Relaxed structures: SiO2

The crystal structure of SiO2 was changed from C2/c to rutile, P6222 or P3221. The composition was held, and the atoms and the lattice relaxed within each structure's symmetry.

SiO2 (C2/c), relaxed in PBE (VASP):
{"group": "C2/c", "cell": {"a": 8.961, "b": 5.019, "c": 8.948, "beta": 111.72}, "sites": [["O", "4c", 0.25, 0.25, 0], ["O", "4e", 0, 0.0756, 0.75], ["O", "8f", 0.2063, 0.4105, 0.7031], ["Si", "8f", 0.1877, 0.1639, 0.8129]]}
